Cd2HgS2Se (Cm)

The starting structure is that of CdS (F-43m), with 1/3 of the Cd replaced by Hg and 1/3 of the S replaced by Se in one ordered arrangement.

Our DFT code relaxed the cell in r2SCAN, with our DFT code's soft PAW datasets, plane waves to 500 eV, Gaussian smearing of 0.02 eV. That geometry also served for the hybrid HSE06@PBE (GPAW). A copy was also relaxed with LDA (our DFT code) and the machine-learned potential PET-MAD-S 1.6.

Computing times, on virtual CPUs of a shared Intel Xeon (Granite Rapids) server
Method | k-points | One run
r2SCAN (our DFT code) | 7×5×7 | 2.4 min on 2 CPUs
r2SCAN (VASP) | 7×5×7 | not given
LDA (our DFT code) | 7×5×7 | 2 min on 1 CPU
HSE06@PBE (GPAW) | 4×3×4 | not given
PET-MAD-S 1.6 | n/a | under 1 s on 1 CPU
One run is the wall time to compute the 6-atom cell from scratch, at fixed geometry with those k-points, plus any analysis of its bands, orbitals and charges, which differs between methods.

Spin-orbit coupling is left out of the properties listed below, though the crystal holds Hg. The formation energy's elemental references include the S8 molecule.

data_Cd2HgS2Se
_symmetry_space_group_name_H-M 'Cm'
_symmetry_Int_Tables_number 8
_cell_length_a 14.018
_cell_length_b 4.232
_cell_length_c 5.968
_cell_angle_alpha 90
_cell_angle_beta 115.17
_cell_angle_gamma 90
loop_
_atom_site_label
_atom_site_fract_x
_atom_site_fract_y
_atom_site_fract_z
S1 0.4988 0 0.2514
S2 0.8333 0 0.5803
Se1 0.1679 0 0.9182
Cd1 0.3384 0 0.3465
Cd2 0.6668 0 0.6524
Hg1 0.9949 0 0.0011

Hg has 3 S at 2.57 to 2.58 and 1 Se at 2.67 Å.

Property | Method and value
Band gap (eV) | r2SCAN gives 0.71, HSE06@PBE gives 1.15, LDA gives 0.18
Formation energy (eV/atom) | r2SCAN gives −0.608, LDA gives −0.500, PET-MAD-S 1.6 gives −0.610
Volume per atom (Å³) | r2SCAN gives 26.70, LDA gives 25.11, PET-MAD-S 1.6 gives 26.75
Bulk modulus (GPa) | PET-MAD-S 1.6 gives 54
Harmonic-mean electron mass (m_e) | r2SCAN gives 0.083
Harmonic-mean hole mass (m_e) | r2SCAN gives 0.21

In r2SCAN the gap is direct; the valence edge is mainly S p and Se p.

At 0 K, PET-MAD-S 1.6 finds no imaginary vibration in a supercell of 24 atoms.